Relaxed structures: CuAl2Se4

Films of CuAl2Se4 with (101) faces were cut to different thicknesses. Each has the bulk's composition, and bare surfaces. Indices refer to the conventional cell of the ordered crystal (I-42m). The in-plane lattice was held at the bulk's, and all atoms relaxed.

CuAl2Se4 (I-42m), relaxed in PBEsol (our DFT code):
{"group": "I-42m", "cell": {"a": 5.232, "c": 11.533}, "sites": [["Al", "4d", 0, 0.5, 0.25], ["Cu", "2a", 0, 0, 0], ["Se", "8i", 0.2333, 0.2333, 0.6178]]}

CuAl2Se4 (I-42m), relaxed in SOGGA (VASP):
{"group": "I-42m", "cell": {"a": 5.2, "c": 11.49}, "sites": [["Al", "4d", 0, 0.5, 0.25], ["Cu", "2a", 0, 0, 0], ["Se", "8i", 0.231, 0.231, 0.6167]]}

The (101) surface of CuAl2Se4 (I-42m), 4.8 Å film, relaxed in r2SCAN (our DFT code):
7
Lattice="5.2955 0 0 -2.6477 6.4035 0 0 0 16.6649" pbc="T T F"
Se -1.027 4.105 6.567
Se 4.311 0.119 7.741
Cu 2.508 4.218 8.332
Al -0.566 5.842 8.277
Al -0.566 2.594 8.388
Se 1.663 1.913 8.924
Se -1.027 4.331 10.098

The (101) surface of CuAl2Se4 (I-42m), 4.8 Å film, relaxed in PBEsol (our DFT code):
7
Lattice="5.2316 0 0 -2.6158 6.332 0 0 0 16.6649" pbc="T T F"
Se -1.027 4.041 6.55
Se 4.294 0.108 7.706
Cu 2.463 4.171 8.332
Al -0.575 5.769 8.255
Al -0.575 2.572 8.41
Se 1.679 1.901 8.958
Se -1.027 4.301 10.115

The (101) surface of CuAl2Se4 (I-42m), 4.8 Å film, relaxed in SOGGA (VASP):
7
Lattice="5.2005 0 0 -2.6003 6.3062 0 0 0 16.6649" pbc="T T F"
Se -1.022 4.013 6.546
Se 4.285 0.112 7.696
Al -0.58 5.743 8.243
Cu 2.435 4.154 8.332
Al -0.58 2.565 8.422
Se 1.684 1.889 8.968
Se -1.022 4.294 10.119

The (101) surface of CuAl2Se4 (I-42m), 9.5 Å film, relaxed in r2SCAN (our DFT code):
14
Lattice="5.2955 0 0 -2.6477 6.4035 0 0 0 21.4293" pbc="T T F"
Se -1.234 3.676 6.256
Al -0.401 1.997 7.556
Se 1.323 6.23 7.586
Cu 2.885 4.279 8.156
Se 1.393 2.487 9.005
Al 2.615 0.452 9.473
Se -1.286 4.955 10.179
Se 4.009 1.295 11.251
Al 2.615 5.798 11.956
Se 1.393 3.763 12.424
Cu 2.885 1.971 13.273
Se 1.323 0.02 13.844
Al -0.401 4.253 13.873
Se 4.061 2.574 15.173

The (101) surface of CuAl2Se4 (I-42m), 9.5 Å film, relaxed in PBEsol (our DFT code):
14
Lattice="5.2316 0 0 -2.6158 6.332 0 0 0 21.4293" pbc="T T F"
Se -1.179 3.725 6.3
Al -0.464 2.02 7.649
Se 1.307 6.131 7.591
Cu 2.857 4.229 8.203
Se 1.369 2.497 9.084
Al 2.575 0.432 9.48
Se -1.233 4.836 10.224
Se 3.999 1.344 11.205
Al 2.575 5.749 11.949
Se 1.369 3.683 12.346
Cu 2.857 1.951 13.226
Se 1.307 0.05 13.839
Al -0.464 4.16 13.78
Se 4.053 2.456 15.129

The (101) surface of CuAl2Se4 (I-42m), 9.5 Å film, relaxed in SOGGA (VASP):
14
Lattice="5.2005 0 0 -2.6003 6.3062 0 0 0 21.4293" pbc="T T F"
Se -1.147 3.739 6.316
Se 1.298 6.099 7.597
Al -0.502 2.034 7.7
Cu 2.849 4.211 8.221
Se 1.361 2.494 9.108
Al 2.553 0.42 9.484
Se -1.211 4.792 10.247
Se 3.99 1.363 11.182
Al 2.553 5.735 11.945
Se 1.361 3.661 12.321
Cu 2.849 1.944 13.209
Al -0.502 4.121 13.729
Se 1.298 0.056 13.832
Se 4.053 2.416 15.113

The (101) surface of CuAl2Se4 (I-42m), 14.3 Å film, relaxed in r2SCAN (our DFT code):
21
Lattice="5.2955 0 0 -2.6477 6.4035 0 0 0 26.1937" pbc="T T F"
Se -1.219 3.686 6.228
Al -0.385 2.008 7.526
Se 1.334 6.243 7.556
Cu 2.877 4.293 8.116
Se 1.396 2.497 8.985
Al 2.63 0.472 9.447
Se -1.266 4.954 10.13
Se 4.003 1.312 11.237
Al 2.62 5.791 11.891
Se 1.251 3.895 12.429
Cu 2.646 2.032 13.097
Se 1.251 0.169 13.765
Al -0.028 4.677 14.303
Se 4.003 2.752 14.956
Se 1.382 5.514 16.063
Al 2.63 3.592 16.747
Se 1.396 1.567 17.208
Cu 0.229 6.175 18.078
Se -1.314 4.225 18.638
Al -0.385 2.056 18.668
Se 4.076 0.379 19.965

The (101) surface of CuAl2Se4 (I-42m), 14.3 Å film, relaxed in PBEsol (our DFT code):
21
Lattice="5.2316 0 0 -2.6158 6.332 0 0 0 26.1937" pbc="T T F"
Se -1.156 3.745 6.296
Al -0.446 2.037 7.64
Se 1.318 6.15 7.588
Cu 2.844 4.229 8.184
Se 1.366 2.507 9.097
Al 2.586 0.453 9.477
Se -1.209 4.828 10.19
Se 3.975 1.34 11.242
Al 2.586 5.723 11.902
Se 1.209 3.819 12.397
Cu 2.626 2.009 13.097
Se 1.209 0.2 13.796
Al -0.03 4.628 14.292
Se 3.975 2.679 14.951
Se 1.407 5.523 16.003
Al 2.586 3.566 16.717
Se 1.366 1.512 17.097
Cu 0.228 6.122 18.009
Al -0.446 1.982 18.554
Se -1.298 4.201 18.606
Se 4.076 0.274 19.898

The (101) surface of CuAl2Se4 (I-42m), 14.3 Å film, relaxed in SOGGA (VASP):
21
Lattice="5.2005 0 0 -2.6003 6.3062 0 0 0 26.1937" pbc="T T F"
Se -1.123 3.756 6.318
Se 1.31 6.117 7.602
Al -0.482 2.048 7.699
Cu 2.833 4.2 8.204
Se 1.356 2.499 9.136
Al 2.564 0.436 9.489
Se -1.187 4.776 10.214
Se 3.96 1.343 11.238
Al 2.569 5.695 11.904
Se 1.191 3.793 12.393
Cu 2.62 2.001 13.097
Se 1.191 0.209 13.801
Al -0.031 4.614 14.289
Se 3.96 2.659 14.956
Se 1.413 5.532 15.979
Al 2.564 3.566 16.704
Se 1.356 1.503 17.058
Cu 0.233 6.109 17.99
Al -0.482 1.954 18.494
Se -1.29 4.192 18.592
Se 4.078 0.247 19.876

The (101) surface of CuAl2Se4 (I-42m), 19.1 Å film, relaxed in r2SCAN (our DFT code):
28
Lattice="5.2955 0 0 -2.6477 6.4035 0 0 0 30.9581" pbc="T T F"
Se -1.208 3.7 6.2
Al -0.375 2.02 7.495
Se 1.344 6.255 7.528
Cu 2.888 4.304 8.088
Se 1.406 2.509 8.953
Al 2.638 0.484 9.417
Se -1.256 4.966 10.105
Se 4.006 1.321 11.213
Al 2.625 5.803 11.861
Se 1.255 3.906 12.401
Cu 2.634 2.04 13.069
Se 1.239 0.178 13.746
Al -0.025 4.696 14.272
Se 4.01 2.755 14.912
Se 1.363 5.527 16.046
Al 2.623 3.586 16.686
Se 1.239 1.701 17.212
Cu -0.013 6.242 17.889
Se -1.393 4.377 18.557
Al -0.022 2.479 19.097
Se 4.006 0.558 19.745
Se 1.392 3.316 20.853
Al 2.638 1.395 21.541
Se -1.242 5.774 22.005
Cu 0.24 3.978 22.87
Se 3.992 2.027 23.43
Al 2.273 6.262 23.463
Se 1.44 4.582 24.758

The (101) surface of CuAl2Se4 (I-42m), 19.1 Å film, relaxed in PBEsol (our DFT code):
28
Lattice="5.2316 0 0 -2.6158 6.332 0 0 0 30.9581" pbc="T T F"
Se -1.139 3.771 6.297
Al -0.431 2.058 7.636
Se 1.332 6.171 7.587
Cu 2.858 4.251 8.184
Se 1.38 2.526 9.091
Al 2.598 0.474 9.475
Se -1.196 4.849 10.194
Se 3.979 1.357 11.245
Al 2.593 5.743 11.901
Se 1.212 3.838 12.397
Cu 2.602 2.015 13.092
Se 1.189 0.21 13.813
Al -0.033 4.648 14.286
Se 3.983 2.676 14.923
Se 1.368 5.514 16.035
Al 2.583 3.542 16.672
Se 1.189 1.648 17.145
Cu -0.014 6.175 17.866
Se -1.404 4.352 18.561
Al -0.023 2.446 19.057
Se 3.979 0.501 19.713
Se 1.42 3.341 20.764
Al 2.598 1.384 21.483
Se -1.236 5.663 21.867
Cu 0.242 3.939 22.774
Al 2.184 6.132 23.322
Se 3.948 2.019 23.371
Se 1.477 4.419 24.661

The (101) surface of CuAl2Se4 (I-42m), 19.1 Å film, relaxed in SOGGA (VASP):
28
Lattice="5.2005 0 0 -2.6003 6.3062 0 0 0 30.9581" pbc="T T F"
Se -1.105 3.739 6.335
Se 1.327 6.095 7.62
Al -0.466 2.028 7.712
Cu 2.853 4.181 8.223
Se 1.372 2.479 9.144
Al 2.579 0.419 9.504
Se -1.172 4.761 10.239
Se 3.964 1.332 11.255
Al 2.578 5.69 11.918
Se 1.19 3.792 12.405
Cu 2.591 1.984 13.101
Se 1.163 0.202 13.835
Al -0.037 4.622 14.295
Se 3.964 2.645 14.93
Se 1.364 5.512 16.028
Al 2.563 3.534 16.663
Se 1.163 1.648 17.123
Cu -0.009 6.173 17.857
Se -1.41 4.364 18.553
Al -0.022 2.466 19.04
Se 3.964 0.518 19.703
Se 1.429 3.395 20.719
Al 2.579 1.431 21.454
Se -1.228 5.677 21.814
Cu 0.253 3.975 22.735
Al 2.134 6.129 23.246
Se 3.928 2.061 23.338
Se 1.495 4.417 24.623
